Relaxed structures from a DFT study of interstitial Ag in SnO (P4/nmm)

They can include metastable forms and reference structures, such as a clean host or a free molecule. Learned potentials proposed many of the starting structures, and made any amorphous part.

A periodic cell (1 Ag, 24 O and 24 Sn atoms, charge +1), relaxed in r2SCAN+rVV10:
49
Lattice="7.5891 -3.7946 4.7668 3.7946 7.5891 -4.7668 -3.7946 7.5891 4.7668" pbc="T T T"
Sn 2.858 2.943 -1.385
Sn 2.907 6.609 -1.1
Sn 2.917 10.422 -1.107
Sn 6.603 6.58 -0.748
O 0.874 2.897 -0.281
O 4.79 2.868 -0.218
O 2.858 4.66 -0.011
O 0.981 6.602 -0.003
O 2.899 8.505 0.012
O 1.006 10.429 0.009
O 6.681 4.682 0.152
O 8.536 6.634 0.2
O 4.71 6.548 0.253
O 4.684 10.492 0.257
O 6.599 8.533 0.442
Sn 0.877 0.987 0.701
Sn 4.809 0.97 0.777
Sn 0.953 4.673 1.095
Sn 0.959 12.399 1.063
Sn 4.678 4.576 1.226
Sn 8.629 4.666 1.221
Sn 1.004 8.52 1.158
Sn 4.638 8.518 1.377
Ag 2.799 0.958 2.381
Sn -0.925 6.601 3.391
Sn 6.468 -0.838 3.54
Sn 2.914 6.549 3.537
Sn 6.564 10.375 3.485
Sn 2.929 10.508 3.522
Sn 6.696 6.588 3.624
Sn 6.608 2.846 3.69
Sn 2.808 2.902 4.04
O -0.953 8.577 4.336
O -2.889 6.651 4.519
O 6.567 -2.836 4.576
O 0.963 6.649 4.578
O 2.898 8.526 4.603
O -0.949 4.817 4.692
O 4.772 6.606 4.741
O 6.645 8.516 4.701
O 6.583 0.96 4.805
O 6.686 4.738 4.833
O 4.77 10.42 4.756
O 2.832 4.801 4.936
O 4.745 2.888 4.977
Sn 4.758 8.521 5.863
Sn 4.804 4.822 6.02
Sn 0.835 4.901 5.975
Sn 4.807 0.938 6.128

A periodic cell (1 Ag, 24 O and 24 Sn atoms, charge -1), relaxed in r2SCAN+rVV10:
49
Lattice="7.5891 -3.7946 4.7668 3.7946 7.5891 -4.7668 -3.7946 7.5891 4.7668" pbc="T T T"
Sn 2.867 2.898 -1.297
Sn 6.589 5.95 -1.126
Sn 2.946 6.569 -1.123
Sn 2.937 10.445 -1.119
O 0.825 2.99 -0.266
O 4.744 2.815 -0.089
O 2.847 4.675 0.021
O 0.975 6.608 -0.047
O 8.439 6.56 0.029
O 2.965 8.461 -0.032
O 1.055 10.408 -0.024
O 4.831 6.46 0.145
O 4.659 10.536 0.224
O 6.615 8.767 0.276
O 6.71 4.475 0.508
Sn 0.818 1.065 0.802
Sn 4.96 1.012 1.139
Sn 0.899 4.721 1.077
Sn 1.043 8.527 1.148
Sn 0.937 12.377 1.069
Sn 8.694 4.705 1.229
Sn 4.674 4.603 1.305
Sn 4.771 8.481 1.261
Ag 2.712 0.698 2.553
Sn 6.453 -0.825 3.473
Sn -0.953 6.697 3.51
Sn 6.603 10.409 3.464
Sn 6.586 2.878 3.631
Sn 6.694 6.56 3.583
Sn 2.859 6.657 3.59
Sn 2.894 10.462 3.576
Sn 2.779 3.016 3.885
O -1.147 8.617 4.44
O 6.601 -2.777 4.472
O -2.942 6.655 4.617
O 6.672 8.462 4.631
O 6.499 0.985 4.734
O 4.782 6.608 4.718
O 0.936 6.796 4.704
O 2.966 8.543 4.737
O 4.742 2.988 4.848
O 6.716 4.767 4.843
O -0.942 4.873 4.75
O 4.889 10.431 4.761
O 2.789 4.871 4.9
Sn 4.851 8.541 5.872
Sn 4.689 0.927 5.968
Sn 4.796 4.836 5.98
Sn 0.861 4.919 5.995

A periodic cell (1 Ag, 24 O and 24 Sn atoms, charge +1), relaxed in r2SCAN+rVV10:
49
Lattice="7.5891 -3.7946 4.7668 3.7946 7.5891 -4.7668 -3.7946 7.5891 4.7668" pbc="T T T"
Sn 6.663 6.669 -1.099
Sn 2.873 10.444 -1.117
Sn 2.937 2.779 -1.043
Sn 2.953 6.725 -1.034
O 6.636 4.737 -0.014
O 10.452 4.732 0.048
O 0.963 10.441 0.008
O 2.9 0.934 0.098
O 4.801 2.841 0.062
O 0.972 2.86 0.093
O 2.898 4.755 0.114
O 0.968 6.644 0.095
O 8.524 6.615 0.099
O 4.808 6.691 0.102
O 2.887 8.583 0.096
Sn 4.852 0.92 1.15
Sn 8.532 4.666 1.145
Sn 0.932 12.368 1.109
Sn 0.968 0.949 1.226
Sn 4.801 4.743 1.22
Sn 0.955 8.576 1.214
Sn 4.805 8.607 1.199
Sn 0.969 4.746 1.309
Ag 8.574 0.95 3.072
Sn 2.79 6.585 3.465
Sn 6.772 6.577 3.479
Sn 2.77 10.527 3.493
Sn 6.765 10.555 3.483
Sn 2.893 2.859 3.649
Sn -0.935 6.668 3.628
Sn 6.567 -0.996 3.714
Sn 6.582 2.903 3.707
O 4.784 6.647 4.5
O 2.85 8.537 4.538
O 6.712 8.575 4.511
O 4.759 10.472 4.501
O 2.867 4.793 4.741
O 0.975 6.639 4.731
O 2.898 0.983 4.804
O 0.989 2.877 4.77
O -0.948 4.766 4.772
O 6.674 4.785 4.781
O -2.821 6.697 4.764
O 6.635 0.952 4.873
O 4.751 2.904 4.867
Sn 4.788 8.561 5.365
Sn 0.976 4.779 5.911
Sn 4.754 4.859 5.896
Sn 4.757 0.972 6

A periodic cell (1 Ag, 50 O and 50 Sn atoms, charge +1), relaxed in r2SCAN+rVV10:
101
Lattice="0 -11.3837 4.7668 -7.5891 3.7946 9.5336 -11.3837 3.7946 -4.7668" pbc="T T T"
Sn -12.361 -0.933 -1.139
Sn -8.554 -0.938 -1.118
Sn -12.274 2.842 -1.071
Sn -8.543 2.752 -0.745
O -10.498 -4.717 -0.257
O -8.555 -2.877 -0.067
O -12.378 -2.843 -0.027
O -4.751 -2.837 -0.028
O -10.45 -0.982 0.026
O -6.657 -0.977 0.038
O -2.865 -0.951 -0.046
O -4.764 0.931 0.047
O -14.195 2.843 0.022
O -12.335 0.914 0.06
O -8.544 0.881 0.188
O -10.448 2.788 0.242
Sn -10.535 -6.625 0.722
Sn -10.447 -2.921 1.085
Sn -6.668 -2.914 1.099
Sn -2.853 -2.831 1.126
Sn -2.834 0.947 1.105
Sn -14.234 0.946 1.195
Sn -14.217 4.741 1.172
Sn -10.511 0.837 1.295
Sn -6.583 0.845 1.301
Ag -8.593 -6.651 2.391
Sn -1.075 -8.445 3.471
Sn -12.357 -0.952 3.632
Sn -4.719 -0.954 3.642
Sn -12.35 2.85 3.617
Sn -8.553 2.839 3.631
Sn -16.118 2.872 3.606
Sn -4.842 -8.518 3.691
Sn -12.271 -4.758 3.681
Sn -4.81 -4.744 3.704
Sn -8.548 -0.956 3.663
Sn -8.537 -4.654 4.014
O -18.076 6.648 4.511
O -1.023 -10.416 4.556
O -2.897 -8.522 4.738
O -16.132 4.813 4.698
O -12.333 4.772 4.734
O -12.277 -6.648 4.828
O -4.804 -6.637 4.849
O -14.202 -4.761 4.757
O -2.885 -4.747 4.786
O -12.344 -2.833 4.801
O -4.744 -2.818 4.823
O -14.247 -0.937 4.785
O -10.464 -0.938 4.786
O -6.632 -0.938 4.784
O -8.556 0.94 4.771
O -4.726 0.935 4.791
O -16.128 0.987 4.765
O -12.359 0.959 4.766
O -6.645 2.834 4.754
O -14.241 2.895 4.783
O -10.451 2.854 4.773
O -6.644 -8.582 5.018
O -10.446 -4.704 4.997
O -6.637 -4.696 5.013
O -8.544 -2.784 4.953
O -8.538 -6.641 5.192
Sn -18.025 4.827 5.838
Sn -2.857 -6.646 5.935
Sn -14.249 -2.852 5.906
Sn -14.241 0.981 5.925
Sn -10.46 0.965 5.915
Sn -6.643 0.958 5.92
Sn -14.249 4.826 5.857
Sn -10.516 -2.756 6.044
Sn -10.491 -6.652 6.142
Sn -6.576 -2.744 6.058
Sn -6.591 -6.637 6.161
Sn -16.129 -4.788 8.146
Sn -16.141 -0.873 8.143
Sn -8.639 2.781 8.224
Sn -12.265 -4.778 8.271
Sn -12.275 -0.854 8.257
Sn -4.725 -8.562 8.382
Sn -8.527 -4.716 8.402
Sn -4.743 -4.719 8.392
Sn -8.525 -0.933 8.358
Sn -12.374 2.864 8.376
O -16.15 -2.827 9.098
O -14.21 -4.724 9.316
O -14.223 -0.925 9.311
O -12.302 -2.812 9.381
O -4.742 -6.654 9.507
O -8.544 -6.632 9.53
O -10.434 -4.714 9.523
O -6.639 -4.719 9.548
O -8.54 -2.81 9.539
O -10.437 -0.916 9.486
O -6.632 -0.898 9.525
O -8.558 0.972 9.484
Sn -14.177 -2.824 10.307
Sn -10.456 -2.802 10.643
Sn -10.455 -6.617 10.672
Sn -6.643 -6.641 10.655
Sn -6.638 -2.797 10.685

A periodic cell (1 Ag, 24 O and 24 Sn atoms, charge +1), relaxed in r2SCAN+rVV10:
49
Lattice="7.5891 -3.7946 4.7668 3.7946 7.5891 -4.7668 -3.7946 7.5891 4.7668" pbc="T T T"
Ag 1.855 4.72 -1.913
Sn 6.617 6.703 -1.077
Sn 2.821 10.471 -1.056
Sn 2.911 2.499 -0.953
Sn 2.877 6.933 -0.895
O 6.523 4.79 0.013
O 8.536 6.642 0.024
O 0.851 10.484 0.016
O 0.91 14.259 0.011
O 10.431 4.74 0.073
O 2.803 12.331 0.098
O 2.904 0.792 0.229
O 1.022 2.77 0.175
O 4.701 2.823 0.158
O 2.819 4.881 0.18
O 0.903 6.747 0.182
O 4.752 6.792 0.155
O 2.816 8.7 0.275
Sn 8.492 4.734 1.124
Sn 0.802 12.372 1.111
Sn 4.864 0.867 1.249
Sn 0.886 0.895 1.302
Sn 0.96 4.757 1.286
Sn 4.711 4.79 1.256
Sn 0.821 8.637 1.26
Sn 4.825 8.667 1.277
Sn 2.758 6.565 3.499
Sn 6.683 6.609 3.464
Sn 2.664 10.585 3.527
Sn 6.706 10.58 3.486
Sn 2.9 2.829 3.639
Sn 6.698 -0.953 3.697
Sn 6.69 2.854 3.659
Sn -0.952 6.582 3.7
O 4.71 6.675 4.533
O 6.605 8.612 4.461
O 4.659 10.531 4.504
O 2.765 8.575 4.561
O 2.884 4.733 4.737
O 6.618 4.808 4.723
O 6.712 0.928 4.825
O 2.897 0.996 4.848
O 4.807 2.847 4.811
O 0.985 2.877 4.774
O 1 6.586 4.794
Sn 4.67 8.609 5.367
Sn 4.756 4.805 5.863
Sn 4.799 0.962 5.964
Sn 0.992 4.744 5.952

A periodic cell (1 Ag, 24 O and 24 Sn atoms, charge +1), relaxed in HSE06:
49
Lattice="7.5891 -3.7946 4.7668 3.7946 7.5891 -4.7668 -3.7946 7.5891 4.7668" pbc="T T T"
Sn 2.858 2.933 -1.371
Sn 2.905 6.615 -1.088
Sn 2.917 10.416 -1.097
Sn 6.606 6.579 -0.736
O 0.874 2.887 -0.274
O 4.79 2.859 -0.212
O 2.853 4.658 -0.026
O 0.983 6.6 0
O 2.899 8.504 0.021
O 1.007 10.431 0.004
O 6.68 4.695 0.145
O 4.717 6.547 0.243
O 8.534 6.633 0.197
O 4.689 10.493 0.247
O 6.601 8.533 0.45
Sn 0.878 0.986 0.7
Sn 4.81 0.968 0.768
Sn 0.97 12.401 1.05
Sn 0.959 4.669 1.082
Sn 1 8.522 1.138
Sn 4.667 4.579 1.201
Sn 8.625 4.667 1.206
Sn 4.647 8.518 1.353
Ag 2.794 0.959 2.382
Sn -0.926 6.601 3.402
Sn 6.569 10.381 3.51
Sn 2.922 10.506 3.55
Sn 6.474 -0.836 3.555
Sn 2.914 6.55 3.559
Sn 6.691 6.593 3.645
Sn 6.608 2.839 3.707
Sn 2.809 2.902 4.049
O -0.956 8.574 4.327
O -2.888 6.659 4.522
O 6.579 -2.831 4.595
O 0.962 6.655 4.578
O 2.889 8.525 4.616
O -0.947 4.816 4.685
O 4.77 6.607 4.747
O 6.65 8.521 4.707
O 6.583 0.959 4.811
O 6.683 4.737 4.829
O 4.77 10.422 4.753
O 2.828 4.789 4.921
O 4.739 2.888 4.974
Sn 4.76 8.527 5.848
Sn 4.799 4.819 5.999
Sn 0.833 4.899 5.956
Sn 4.804 0.937 6.113

A periodic cell (1 Ag, 24 O and 24 Sn atoms, net moment 1 μB), relaxed in HSE06:
49
Lattice="7.5891 -3.7946 4.7668 3.7946 7.5891 -4.7668 -3.7946 7.5891 4.7668" pbc="T T T"
Sn 2.854 2.921 -1.356
Sn 2.902 6.608 -1.087
Sn 2.916 10.416 -1.098
Sn 6.602 6.52 -0.785
O 0.862 2.884 -0.266
O 4.795 2.854 -0.189
O 2.847 4.655 -0.008
O 0.981 6.604 -0.011
O 2.915 8.501 0.024
O 1.013 10.427 -0.001
O 6.691 4.672 0.159
O 4.733 6.528 0.241
O 8.525 6.621 0.176
O 4.706 10.501 0.24
O 6.607 8.531 0.387
Sn 0.851 0.986 0.716
Sn 4.833 0.972 0.821
Sn 0.939 4.683 1.091
Sn 0.969 12.394 1.063
Sn 4.665 4.583 1.234
Sn 8.625 4.663 1.215
Sn 0.999 8.524 1.153
Sn 4.686 8.521 1.355
Ag 2.776 0.946 2.391
Sn -0.925 6.614 3.416
Sn 6.472 -0.834 3.537
Sn 6.571 10.364 3.491
Sn 2.914 10.491 3.536
Sn 2.903 6.566 3.55
Sn 6.684 6.593 3.624
Sn 6.599 2.849 3.679
Sn 2.807 2.953 3.993
O -0.961 8.579 4.359
O -2.889 6.658 4.53
O 6.573 -2.838 4.594
O 0.966 6.67 4.601
O 2.894 8.53 4.64
O -0.939 4.82 4.696
O 4.772 6.617 4.744
O 6.662 8.516 4.715
O 4.779 10.41 4.747
O 6.568 0.966 4.79
O 6.689 4.744 4.816
O 4.728 2.908 4.95
O 2.834 4.811 4.919
Sn 4.775 8.531 5.869
Sn 4.804 4.826 6.007
Sn 0.84 4.895 5.98
Sn 4.773 0.94 6.09

A periodic cell (1 Ag, 24 O and 24 Sn atoms, charge -1), relaxed in HSE06:
49
Lattice="7.5891 -3.7946 4.7668 3.7946 7.5891 -4.7668 -3.7946 7.5891 4.7668" pbc="T T T"
Sn 2.856 2.965 -1.318
Sn 2.895 6.557 -1.103
Sn 2.923 10.427 -1.138
Sn 6.603 5.791 -0.937
O 0.845 2.87 -0.217
O 4.831 2.955 -0.14
O 8.469 2.919 -0.022
O 2.751 4.639 0.011
O 0.927 6.594 -0.016
O 2.888 8.473 -0.04
O 1.023 10.483 -0.015
O 4.683 6.421 0.118
O 8.592 6.49 0.126
O 4.685 10.492 0.133
Sn 0.96 0.992 0.818
Sn 4.774 1.049 0.886
O 6.655 4.931 0.994
Sn 0.998 12.441 1.025
Sn 0.872 4.688 1.068
Sn 1.01 8.557 1.106
Sn 4.749 8.486 1.211
Sn 4.602 4.637 1.346
Sn 8.689 4.686 1.34
Ag 2.833 0.484 2.634
Sn -0.91 6.652 3.411
Sn 2.875 10.489 3.373
Sn 6.478 -0.939 3.547
Sn 6.557 10.437 3.541
Sn 6.595 2.855 3.641
Sn 2.883 6.651 3.584
Sn 6.676 6.703 3.622
Sn 2.834 2.951 3.841
O -0.94 8.652 4.41
O -2.802 6.676 4.53
O 6.678 -2.905 4.624
O -0.917 4.821 4.643
O 0.925 6.71 4.622
O 6.529 0.935 4.702
O 6.701 4.814 4.725
O 4.773 6.68 4.744
O 2.859 8.508 4.714
O 6.652 8.633 4.77
O 4.788 2.97 4.853
O 2.824 4.839 4.864
O 2.867 1.152 5.05
Sn 4.829 4.834 5.921
Sn 0.879 4.883 5.892
Sn 4.707 8.615 5.877
Sn 4.73 0.872 5.968

A periodic cell (1 Ag, 24 O and 24 Sn atoms, charge +1), relaxed in DD-RSH-CAM:
49
Lattice="7.5891 -3.7946 4.7668 3.7946 7.5891 -4.7668 -3.7946 7.5891 4.7668" pbc="T T T"
Sn 2.856 2.918 -1.342
Sn 2.897 6.619 -1.074
Sn 2.909 10.416 -1.079
Sn 6.608 6.563 -0.737
O 0.872 2.882 -0.254
O 4.798 2.855 -0.2
O 2.853 4.66 -0.026
O 0.979 6.604 0.001
O 2.894 8.504 0.031
O 1 10.428 0.003
O 6.68 4.691 0.13
O 4.721 6.545 0.227
O 8.529 6.63 0.187
O 4.696 10.493 0.23
O 6.599 8.531 0.425
Sn 0.863 0.981 0.69
Sn 4.827 0.965 0.767
Sn 0.963 12.396 1.037
Sn 0.959 4.677 1.069
Sn 0.995 8.525 1.132
Sn 4.665 4.588 1.185
Sn 8.616 4.668 1.189
Sn 4.658 8.519 1.332
Ag 2.804 0.955 2.381
Sn -0.927 6.611 3.435
Sn 6.57 10.379 3.522
Sn 6.482 -0.842 3.58
Sn 2.917 6.56 3.571
Sn 2.92 10.501 3.554
Sn 6.609 2.843 3.717
Sn 6.688 6.595 3.652
Sn 2.816 2.917 4.053
O -0.955 8.574 4.355
O -2.897 6.658 4.53
O 6.573 -2.839 4.605
O 0.97 6.66 4.587
O 2.895 8.529 4.622
O -0.95 4.816 4.694
O 6.645 8.52 4.705
O 4.768 10.419 4.748
O 6.583 0.963 4.807
O 6.684 4.742 4.825
O 4.772 6.612 4.751
O 2.835 4.794 4.909
O 4.739 2.894 4.969
Sn 4.767 8.53 5.843
Sn 0.84 4.89 5.934
Sn 4.804 4.819 5.984
Sn 4.793 0.937 6.086

A periodic cell (1 Ag, 24 O and 24 Sn atoms, net moment 1 μB), relaxed in DD-RSH-CAM:
49
Lattice="7.5891 -3.7946 4.7668 3.7946 7.5891 -4.7668 -3.7946 7.5891 4.7668" pbc="T T T"
Sn 2.85 2.912 -1.327
Sn 2.896 6.613 -1.069
Sn 2.912 10.415 -1.081
Sn 6.606 6.518 -0.782
O 4.797 2.849 -0.181
O 0.86 2.878 -0.25
O 2.844 4.657 -0.009
O 0.979 6.606 -0.004
O 2.91 8.503 0.032
O 1.009 10.429 -0.002
O 6.692 4.673 0.147
O 4.738 6.529 0.228
O 8.524 6.619 0.169
O 4.712 10.503 0.226
O 6.609 8.531 0.367
Sn 0.846 0.98 0.713
Sn 4.838 0.97 0.814
Sn 0.964 12.394 1.048
Sn 0.937 4.686 1.079
Sn 0.993 8.529 1.141
Sn 4.666 4.589 1.211
Sn 8.622 4.662 1.193
Sn 4.694 8.524 1.33
Ag 2.779 0.949 2.39
Sn -0.927 6.615 3.442
Sn 6.573 10.363 3.504
Sn 6.477 -0.839 3.557
Sn 2.907 6.568 3.568
Sn 6.681 6.593 3.637
Sn 2.912 10.487 3.551
Sn 6.599 2.85 3.699
Sn 2.813 2.956 3.999
O -0.964 8.575 4.382
O -2.893 6.659 4.536
O 6.575 -2.842 4.6
O 0.97 6.673 4.605
O 2.894 8.53 4.645
O -0.942 4.819 4.702
O 4.773 6.62 4.747
O 6.659 8.516 4.711
O 4.779 10.408 4.74
O 6.568 0.965 4.79
O 6.688 4.747 4.815
O 4.728 2.911 4.947
O 2.838 4.81 4.909
Sn 4.778 8.534 5.852
Sn 4.805 4.827 5.991
Sn 0.845 4.891 5.959
Sn 4.769 0.941 6.068

A periodic cell (1 Ag, 24 O and 24 Sn atoms, charge -1), relaxed in DD-RSH-CAM:
49
Lattice="7.5891 -3.7946 4.7668 3.7946 7.5891 -4.7668 -3.7946 7.5891 4.7668" pbc="T T T"
Sn 2.862 2.899 -1.254
Sn 6.598 5.913 -1.13
Sn 2.938 6.554 -1.094
Sn 2.936 10.442 -1.099
O 0.811 2.977 -0.228
O 4.757 2.813 -0.102
O 2.83 4.659 0.025
O 8.454 6.542 0.035
O 0.965 6.596 -0.037
O 2.961 8.451 -0.04
O 1.067 10.413 -0.021
O 4.819 6.428 0.113
O 4.654 10.556 0.197
O 6.71 4.498 0.529
Sn 0.813 1.057 0.781
Sn 0.938 12.387 1.032
Sn 4.952 1.009 1.078
Sn 0.904 4.72 1.06
Sn 1.048 8.527 1.113
Sn 8.669 4.706 1.217
Sn 4.768 8.469 1.219
Sn 4.688 4.613 1.27
Ag 2.714 0.692 2.557
Sn 6.455 -0.833 3.524
Sn -0.959 6.702 3.532
Sn 6.593 10.424 3.505
Sn 6.696 6.573 3.618
Sn 2.875 6.666 3.622
Sn 2.889 10.471 3.571
Sn 6.584 2.87 3.673
Sn 2.797 3.016 3.904
O -1.161 8.614 4.447
O 6.616 -2.778 4.491
O -2.958 6.661 4.61
O 6.673 8.459 4.641
O 6.488 0.985 4.74
O 4.79 6.61 4.721
O 0.94 6.805 4.678
O 4.754 3.015 4.845
O 6.725 4.775 4.826
O -0.952 4.892 4.752
O 2.961 8.532 4.781
O 4.892 10.432 4.775
O 2.793 4.865 4.876
O 2.828 1.229 5.065
Sn 4.688 0.902 5.947
Sn 4.811 4.839 5.946
Sn 0.861 4.909 5.941
Sn 4.853 8.552 5.854

A periodic cell (24 O and 24 Sn atoms), relaxed in HSE06:
48
Lattice="7.5891 -3.7946 4.7668 3.7946 7.5891 -4.7668 -3.7946 7.5891 4.7668" pbc="T T T"
Sn 2.834 2.837 -1.127
Sn 2.828 6.631 -1.131
Sn 6.631 6.633 -1.125
Sn 2.837 10.425 -1.131
O 2.837 0.944 0.013
O 0.93 2.83 0.012
O 4.74 2.847 0.006
O 8.518 2.841 0.011
O 2.826 4.728 0.009
O 6.629 4.735 0.009
O 10.425 4.721 0.005
O 0.94 6.634 0.017
O 4.722 6.631 0.003
O 8.542 6.633 0.012
O 2.83 8.531 0.004
O 6.634 8.523 0.014
O 0.941 10.437 0.006
O 4.737 10.415 0.011
O 2.848 12.323 0.006
O 0.943 14.215 0.002
Sn 0.936 0.937 1.148
Sn 4.739 0.948 1.145
Sn 0.937 4.735 1.15
Sn 4.726 4.739 1.146
Sn 8.533 4.737 1.145
Sn 0.941 8.534 1.148
Sn 4.731 8.528 1.148
Sn 0.943 12.324 1.144
Sn 6.631 -0.962 3.635
Sn 2.833 2.837 3.638
Sn 6.634 2.837 3.639
Sn -0.955 6.63 3.637
Sn 2.831 6.635 3.636
Sn 6.627 6.632 3.642
Sn 2.837 10.428 3.627
Sn 6.624 10.422 3.637
O 6.634 0.946 4.769
O 4.732 2.839 4.772
O 2.829 4.732 4.77
O 6.634 4.739 4.779
O 0.941 6.638 4.784
O 4.725 6.627 4.775
O 2.836 8.533 4.767
O 6.622 8.53 4.781
Sn 4.739 0.942 5.913
Sn 0.943 4.734 5.915
Sn 4.731 4.734 5.911
Sn 4.729 8.532 5.912
